Relaxed structures: GeSi3

Biaxial strain was applied to GeSi3 in the (0001) plane. Positive strain is tensile. Indices refer to the conventional cell of the ordered crystal (R-3). On the cubic axes of the simpler crystal in which Si and Ge aren't told apart, (0001) is of the type {111}. The atoms and the rest of the lattice relaxed, so that the only stress is the imposed one.

GeSi3 (R-3), relaxed in MS-B86bl (VASP):
{"group": "R-3", "cell": {"a": 9.509, "c": 5.784}, "sites": [["Ge", "6c", 0, 0, 0.2138], ["Si", "18f", 0.0329, 0.2695, 0.2692]]}

GeSi3 (R-3), -0.5% biaxial strain in the (0001) plane, relaxed in r2SCAN (our DFT code):
{"group": "R-3", "cell": {"a": 9.461, "c": 5.822}, "sites": [["Ge", "6c", 0, 0, 0.2085], ["Si", "18f", 0.0327, 0.2694, 0.2706]]}

GeSi3 (R-3), -0.5% biaxial strain in the (0001) plane, relaxed in PBEsol (our DFT code):
{"group": "R-3", "cell": {"a": 9.405, "c": 5.789}, "sites": [["Ge", "6c", 0, 0, 0.2121], ["Si", "18f", 0.0307, 0.2687, 0.2703]]}

GeSi3 (R-3), -0.5% biaxial strain in the (0001) plane, relaxed in MS-B86bl (VASP):
{"group": "R-3", "cell": {"a": 9.462, "c": 5.801}, "sites": [["Ge", "6c", 0, 0, 0.213], ["Si", "18f", 0.0324, 0.2694, 0.2697]]}

GeSi3 (R-3), +0.5% biaxial strain in the (0001) plane, relaxed in r2SCAN (our DFT code):
{"group": "R-3", "cell": {"a": 9.556, "c": 5.797}, "sites": [["Ge", "6c", 0, 0, 0.2096], ["Si", "18f", 0.0337, 0.2695, 0.2703]]}

GeSi3 (R-3), +0.5% biaxial strain in the (0001) plane, relaxed in PBEsol (our DFT code):
{"group": "R-3", "cell": {"a": 9.499, "c": 5.756}, "sites": [["Ge", "6c", 0, 0, 0.2139], ["Si", "18f", 0.032, 0.2688, 0.2693]]}

GeSi3 (R-3), +0.5% biaxial strain in the (0001) plane, relaxed in MS-B86bl (VASP):
{"group": "R-3", "cell": {"a": 9.557, "c": 5.773}, "sites": [["Ge", "6c", 0, 0, 0.2139], ["Si", "18f", 0.0335, 0.2695, 0.2691]]}

GeSi3 (R-3), +1% biaxial strain in the (0001) plane, relaxed in r2SCAN (our DFT code):
{"group": "R-3", "cell": {"a": 9.603, "c": 5.785}, "sites": [["Ge", "6c", 0, 0, 0.2102], ["Si", "18f", 0.0341, 0.2696, 0.2702]]}

GeSi3 (R-3), +1% biaxial strain in the (0001) plane, relaxed in PBEsol (our DFT code):
{"group": "R-3", "cell": {"a": 9.547, "c": 5.74}, "sites": [["Ge", "6c", 0, 0, 0.2148], ["Si", "18f", 0.0326, 0.2689, 0.2688]]}

GeSi3 (R-3), +1% biaxial strain in the (0001) plane, relaxed in MS-B86bl (VASP):
{"group": "R-3", "cell": {"a": 9.604, "c": 5.75}, "sites": [["Ge", "6c", 0, 0, 0.2152], ["Si", "18f", 0.034, 0.2696, 0.2685]]}

GeSi3 (R-3), +1% biaxial strain in the (0001) plane, other dimensions held, relaxed in r2SCAN (our DFT code):
{"group": "R-3", "cell": {"a": 9.603, "c": 5.811}, "sites": [["Ge", "6c", 0, 0, 0.2094], ["Si", "18f", 0.0341, 0.2697, 0.2706]]}

GeSi3 (R-3), +1% biaxial strain in the (0001) plane, other dimensions held, relaxed in PBEsol (our DFT code):
{"group": "R-3", "cell": {"a": 9.547, "c": 5.773}, "sites": [["Ge", "6c", 0, 0, 0.2136], ["Si", "18f", 0.0324, 0.269, 0.2696]]}

GeSi3 (R-3), +1% biaxial strain in the (0001) plane, other dimensions held, relaxed in MS-B86bl (VASP):
{"group": "R-3", "cell": {"a": 9.604, "c": 5.781}, "sites": [["Ge", "6c", 0, 0, 0.213], ["Si", "18f", 0.0339, 0.2697, 0.2693]]}
